Relaxed structures: Ti2VCN2

In Ti2VCN2, every V atom was replaced by Nb or Mo. Each began in the structure of Ti2VCN2, and the atoms and the lattice relaxed within its symmetry.

Ti2VCN2 (I4/mmm), relaxed in PBE (CP2K):
{"group": "I4/mmm", "cell": {"a": 2.976, "c": 12.818}, "sites": [["C", "2b", 0, 0, 0.5], ["N", "4e", 0, 0, 0.1669], ["Ti", "4e", 0, 0, 0.3381], ["V", "2a", 0, 0, 0]]}

Ti2NbCN2 (I4/mmm), relaxed in LDA (VASP):
{"group": "I4/mmm", "cell": {"a": 3.028, "c": 12.768}, "sites": [["C", "2b", 0, 0, 0.5], ["N", "4e", 0, 0, 0.1703], ["Nb", "2a", 0, 0, 0], ["Ti", "4e", 0, 0, 0.3331]]}

Ti2NbCN2 (I4/mmm), relaxed in PBE (CP2K):
{"group": "I4/mmm", "cell": {"a": 3.081, "c": 12.992}, "sites": [["C", "2b", 0, 0, 0.5], ["N", "4e", 0, 0, 0.1704], ["Nb", "2a", 0, 0, 0], ["Ti", "4e", 0, 0, 0.3336]]}

Ti2MoCN2 (I4/mmm), unstable to distortion according to a learned potential, relaxed in r2SCAN (our DFT code):
{"group": "I4/mmm", "cell": {"a": 3.021, "c": 12.9}, "sites": [["C", "2b", 0, 0, 0.5], ["Mo", "2a", 0, 0, 0], ["N", "4e", 0, 0, 0.1706], ["Ti", "4e", 0, 0, 0.337]]}

Ti2NbCN2 (I4/mmm), held on the lattice of Ti2VCN2, relaxed in PBEsol (our DFT code):
{"group": "I4/mmm", "cell": {"a": 2.945, "c": 12.644}, "sites": [["C", "2b", 0, 0, 0.5], ["N", "4e", 0, 0, 0.1707], ["Nb", "2a", 0, 0, 0], ["Ti", "4e", 0, 0, 0.3337]]}

Ti2NbCN2 (I4/mmm), held on the lattice of Ti2VCN2, relaxed in LDA (VASP):
{"group": "I4/mmm", "cell": {"a": 2.926, "c": 12.544}, "sites": [["C", "2b", 0, 0, 0.5], ["N", "4e", 0, 0, 0.1706], ["Nb", "2a", 0, 0, 0], ["Ti", "4e", 0, 0, 0.3334]]}

Ti2NbCN2 (I4/mmm), held on the lattice of Ti2VCN2, relaxed in r2SCAN (our DFT code):
{"group": "I4/mmm", "cell": {"a": 2.961, "c": 12.773}, "sites": [["C", "2b", 0, 0, 0.5], ["N", "4e", 0, 0, 0.1709], ["Nb", "2a", 0, 0, 0], ["Ti", "4e", 0, 0, 0.3343]]}
